Relaxed structures: HfSn2GeO8

One point defect at a time was put into HfSn2GeO8: Sn vacancy; Hf-on-Sn antisite. The perfect cell has 24 atoms. Its lattice was held, and the atoms relaxed.

HfSn2GeO8 (Cmmm), relaxed in TM (VASP):
{"group": "Cmmm", "cell": {"a": 6.642, "b": 6.669, "c": 6.303}, "sites": [["Ge", "2d", 0, 0, 0.5], ["Hf", "2a", 0, 0, 0], ["O", "4i", 0, 0.3074, 0], ["O", "4j", 0, 0.2901, 0.5], ["O", "8o", 0.1876, 0, 0.2661], ["Sn", "4l", 0, 0.5, 0.2572]]}

A neutral Sn vacancy in HfSn2GeO8 (Cmmm), 24-atom cell, spin-polarized, relaxed in r2SCAN (our DFT code):
23
Lattice="6.6208 0 0 0 -6.6473 0 -3.3104 3.3237 -6.2679" pbc="T T T"
Hf 0.274 -0.004 -6.219
O 4.041 -3.327 -4.711
O -1.148 -0.004 -4.726
Sn 3.445 -0.004 -4.651
O 1.342 -0.004 -4.47
O 1.919 -3.327 -4.305
O -0.026 -4.759 -3.128
O -0.026 -1.896 -3.128
O 3.242 -1.382 -3.1
Ge 0.1 -0.004 -3.123
O 3.242 1.375 -3.1
Ge 3.284 -3.327 -3.025
O 5.293 -0.004 -2.003
O 4.658 -3.327 -1.831
Sn 0.089 -3.327 -1.621
O 2.134 -3.327 -1.526
O 1.11 -0.004 -1.523
Sn 3.122 -0.004 -1.531
O 3.914 -5.367 -0.173
O 3.914 -1.288 -0.173
O 6.514 -4.612 -0.004
O 6.514 -2.043 -0.004
Hf 5.869 -0.004 -0.011

A neutral Sn vacancy in HfSn2GeO8 (Cmmm), 24-atom cell, spin-polarized, relaxed in PBEsol (our DFT code):
23
Lattice="6.6306 0 0 0 -6.6592 0 -3.3153 3.3296 -6.2823" pbc="T T T"
Hf 0.304 -0.004 -6.257
Hf 2.513 -3.333 -6.241
O 4.003 -3.333 -4.738
O -1.138 -0.004 -4.741
Sn 3.446 -0.004 -4.688
O 1.35 -0.004 -4.515
O 1.814 -3.333 -4.25
Ge 0.064 -0.004 -3.163
O 0.087 -4.803 -3.093
O 0.087 -1.864 -3.093
O 3.255 -1.38 -3.123
O 3.255 1.373 -3.123
Ge 3.261 -3.333 -3.046
O 5.293 -0.004 -1.968
O 4.64 -3.333 -1.827
Sn 0.089 -3.333 -1.685
Sn 3.146 -0.004 -1.562
O 2.148 -3.333 -1.497
O 1.101 -0.004 -1.51
O 3.928 -5.39 -0.168
O 3.928 -1.276 -0.168
O 6.512 -4.628 -0.021
O 6.512 -2.038 -0.021

A neutral Sn vacancy in HfSn2GeO8 (Cmmm), 24-atom cell, spin-polarized, relaxed in TM (VASP):
23
Lattice="6.6416 0 0 0 -6.6693 0 -3.3208 3.3347 -6.3029" pbc="T T T"
Hf 0.306 -0.004 -6.251
Hf 2.563 3.331 -6.3
O -1.132 -0.004 -4.783
O 4.039 -3.338 -4.744
Sn 3.478 -0.004 -4.687
O 1.365 -0.004 -4.507
O 1.884 -3.338 -4.329
O -0.031 -4.785 -3.162
O -0.031 -1.891 -3.162
O 3.247 -1.385 -3.115
Ge 0.123 -0.004 -3.138
O 3.247 1.378 -3.115
Ge 3.268 -3.338 -3.041
O 5.308 -0.004 -2.006
O 4.653 -3.338 -1.827
Sn 0.09 -3.338 -1.671
O 2.149 -3.338 -1.506
O 1.101 -0.004 -1.49
Sn 3.125 -0.004 -1.533
O 3.952 -5.391 -0.16
O 3.952 -1.286 -0.16
O 6.519 -4.632 -0.014
O 6.519 -2.044 -0.014

A neutral Hf-on-Sn antisite in HfSn2GeO8 (Cmmm), 24-atom cell, relaxed in r2SCAN (our DFT code):
24
Lattice="6.6208 0 0 0 -6.6473 0 -3.3104 3.3237 -6.2679" pbc="T T T"
Hf 3.31 -3.324 -6.257
O 3.31 -1.272 -6.266
O 3.31 1.272 -6.266
Hf 0 -3.324 -4.652
Sn 3.31 0 -4.655
O -2.066 -3.324 -4.571
O 2.066 -3.324 -4.571
O -1.246 0 -4.588
O 1.246 0 -4.588
O 0 -4.735 -3.135
Ge 3.31 -3.324 -3.138
O 0 -1.913 -3.135
O 3.31 -1.393 -3.141
Ge 0 0 -3.116
O 3.31 1.393 -3.141
O 2.059 -3.324 -1.685
O 4.562 -3.324 -1.685
O 1.25 0 -1.665
O 5.371 0 -1.665
Sn 0 -3.324 -1.613
Sn 3.31 0 -1.629
O 3.31 -5.372 -0.024
Hf 3.31 -3.324 -0.003
O 3.31 -1.275 -0.024

A neutral Hf-on-Sn antisite in HfSn2GeO8 (Cmmm), 24-atom cell, relaxed in PBEsol (our DFT code):
24
Lattice="6.6306 0 0 0 -6.6592 0 -3.3153 3.3296 -6.2823" pbc="T T T"
Hf 3.315 -3.33 -6.267
Hf 0 -3.33 -4.665
Sn 3.315 0 -4.669
O -2.068 -3.33 -4.588
O 2.068 -3.33 -4.588
O -1.244 0 -4.606
O 1.244 0 -4.606
O 0 -4.739 -3.152
O 0 -1.92 -3.152
Ge 3.315 -3.33 -3.147
O 3.315 -1.393 -3.148
Ge 0 0 -3.122
O 3.315 1.393 -3.148
O 2.065 -3.33 -1.681
O 4.565 -3.33 -1.681
O 1.248 0 -1.66
O 5.383 0 -1.66
Sn 0 -3.33 -1.617
Sn 3.315 0 -1.628
O 3.315 -5.381 -0.018
O 0 -4.608 0
Hf 3.315 -3.33 -0.003
O 0 -2.051 0
O 3.315 -1.278 -0.018
